Relaxed structures: La5P4S

Films of La5P4S were cut with (001), (100) or (110) faces. Each has the bulk's composition, and bare surfaces. Indices refer to the conventional cell of the ordered crystal (I4/mmm). On the cubic axes of the simpler crystal in which P and S aren't told apart, (001) is of the type {100}, (100) is of the type {110} and (110) is of the type {100}. The in-plane lattice was held at the bulk's, and all atoms relaxed.

La5P4S (I4/mmm), relaxed in PBEsol:
{"group": "I4/mmm", "cell": {"a": 4.203, "c": 29.74}, "sites": [["La", "2a", 0, 0, 0], ["La", "4e", 0, 0, 0.2003], ["La", "4e", 0, 0, 0.3989], ["P", "4e", 0, 0, 0.0979], ["P", "4e", 0, 0, 0.3005], ["S", "2b", 0, 0, 0.5]]}

The (001) surface of La5P4S (I4/mmm), 14.9 Å film, relaxed in r2SCAN:
10
Lattice="4.2655 0.0003 0 -0.0003 4.2655 0 0 0 24.9137" pbc="T T F"
P 0 0 6.472
La 2.133 2.133 6.518
La 0 0 9.427
P 2.133 2.133 9.485
S 0 0 12.457
La 2.133 2.133 12.457
P 2.133 2.133 15.429
La 0 0 15.487
P 0 0 18.442
La 2.133 2.133 18.396

The (001) surface of La5P4S (I4/mmm), 14.9 Å film, relaxed in PBEsol:
10
Lattice="4.2034 0.0003 0 -0.0003 4.2034 0 0 0 24.9137" pbc="T T F"
P 0 0 6.559
La 2.102 2.102 6.595
La 0 0 9.481
P 2.102 2.102 9.519
S 0 0 12.457
La 2.102 2.102 12.457
La 0 0 15.433
P 2.102 2.102 15.394
La 2.102 2.102 18.319
P 0 0 18.354

The (100) surface of La5P4S (I4/mmm), 8.4 Å film, relaxed in r2SCAN:
40
Lattice="30.1723 0 0 0 4.2655 0 0 0 19.3052" pbc="T T F"
S 0 2.134 6.448
P 6.04 2.134 6.53
P 24.132 2.134 6.53
La 3.141 2.134 6.565
La 9.093 2.134 6.613
P 12.153 2.134 6.623
P 18.019 2.134 6.623
La 21.079 2.134 6.613
La 27.032 2.134 6.565
La 15.086 2.134 6.759
La 0 0.001 8.401
P 2.997 0.001 8.425
P 27.175 0.001 8.425
La 6.06 0.001 8.479
P 9.071 0.001 8.488
P 21.101 0.001 8.488
La 24.113 0.001 8.479
La 12.065 0.001 8.562
La 18.107 0.001 8.562
S 15.086 0.001 8.718
S 0 2.134 10.587
La 3.021 2.134 10.743
La 27.152 2.134 10.743
P 6.015 2.134 10.817
La 9.026 2.134 10.826
La 21.146 2.134 10.826
P 24.157 2.134 10.817
P 12.089 2.134 10.881
La 15.086 2.134 10.905
P 18.083 2.134 10.881
La 0 0.001 12.547
P 2.933 0.001 12.682
La 5.993 0.001 12.692
La 11.945 0.001 12.74
La 18.227 0.001 12.74
La 24.179 0.001 12.692
P 27.239 0.001 12.682
P 9.046 0.001 12.776
P 21.126 0.001 12.776
S 15.086 0.001 12.857

The (100) surface of La5P4S (I4/mmm), 8.4 Å film, relaxed in PBEsol:
40
Lattice="29.7398 0 0 0 4.2034 0 0 0 19.3052" pbc="T T F"
S 0 2.103 6.528
La 3.062 2.103 6.612
P 5.943 2.102 6.59
La 8.951 2.102 6.63
La 20.789 2.102 6.63
P 23.797 2.102 6.59
La 26.678 2.103 6.612
P 11.964 2.103 6.652
P 17.776 2.103 6.652
La 14.87 2.102 6.766
La 0 0.001 8.478
P 2.957 0.001 8.469
La 5.967 0.001 8.526
P 8.937 0.001 8.501
P 20.803 0.001 8.501
La 23.773 0.001 8.526
P 26.783 0.001 8.469
La 11.895 0.001 8.58
La 17.844 0.001 8.58
S 14.87 0.001 8.69
S 0 2.103 10.615
La 2.975 2.102 10.725
La 26.765 2.102 10.725
P 5.933 2.102 10.804
La 8.903 2.102 10.779
P 11.913 2.102 10.837
La 14.87 2.102 10.827
P 17.826 2.102 10.837
La 20.837 2.102 10.779
P 23.807 2.102 10.804
La 0 0.001 12.539
P 2.906 0.001 12.653
La 5.919 0.001 12.675
P 8.927 0.001 12.715
La 11.808 0.001 12.693
La 17.932 0.001 12.693
P 20.813 0.001 12.715
La 23.821 0.001 12.675
P 26.834 0.001 12.653
S 14.87 0.001 12.777

The (110) surface of La5P4S (I4/mmm), 11.9 Å film, relaxed in r2SCAN:
40
Lattice="6.0323 0 0 -3.0161 15.0862 0 0 0 21.9175" pbc="T T F"
P 3.016 2.942 6.44
P 0 6.015 6.432
P 3.016 9.071 6.432
P 0 12.144 6.44
S 0 0 6.499
La 0 3.065 6.539
La 3.016 6.045 6.511
La 0 9.042 6.511
La 3.016 12.021 6.539
La 3.016 0 6.579
S 3.016 0 9.446
P 0 2.967 9.433
P 3.016 6.024 9.427
P 0 9.062 9.427
P 3.016 12.119 9.433
La 0 0 9.484
La 3.016 3.058 9.458
La 0 6.046 9.452
La 3.016 9.04 9.452
La 0 12.028 9.458
La 3.016 0 12.433
S 0 0 12.472
P 3.016 2.967 12.485
La 0 3.058 12.459
P 0 6.024 12.49
La 3.016 6.046 12.466
La 0 9.04 12.466
P 3.016 9.062 12.49
La 3.016 12.028 12.459
P 0 12.119 12.485
La 0 0 15.338
S 3.016 0 15.418
La 3.016 3.065 15.379
La 0 6.045 15.406
La 3.016 9.042 15.406
La 0 12.021 15.379
P 0 2.942 15.478
P 3.016 6.015 15.486
P 0 9.071 15.486
P 3.016 12.144 15.478

The (110) surface of La5P4S (I4/mmm), 11.9 Å film, relaxed in PBEsol:
40
Lattice="5.9445 0 0 -2.9722 14.8699 0 0 0 21.9175" pbc="T T F"
P 2.972 2.909 6.507
P 0 5.929 6.499
P 2.972 8.941 6.499
P 0 11.961 6.507
S 0 0 6.555
La 2.972 0 6.644
La 0 3.007 6.592
La 2.972 5.955 6.567
La 0 8.915 6.567
La 2.972 11.863 6.592
La 0 0 9.507
S 2.972 0 9.469
P 0 2.928 9.454
La 2.972 3.007 9.482
P 2.972 5.938 9.451
La 0 5.958 9.475
P 0 8.932 9.451
La 2.972 8.912 9.475
La 0 11.863 9.482
P 2.972 11.942 9.454
S 0 0 12.449
La 2.972 0 12.411
La 0 3.007 12.436
La 2.972 5.958 12.443
La 0 8.912 12.443
La 2.972 11.863 12.436
P 2.972 2.928 12.464
P 0 5.938 12.467
P 2.972 8.932 12.467
P 0 11.942 12.464
La 0 0 15.273
La 2.972 3.007 15.325
La 0 11.863 15.325
S 2.972 0 15.362
P 0 2.909 15.41
P 2.972 5.929 15.418
La 0 5.955 15.35
P 0 8.941 15.418
La 2.972 8.915 15.35
P 2.972 11.961 15.41
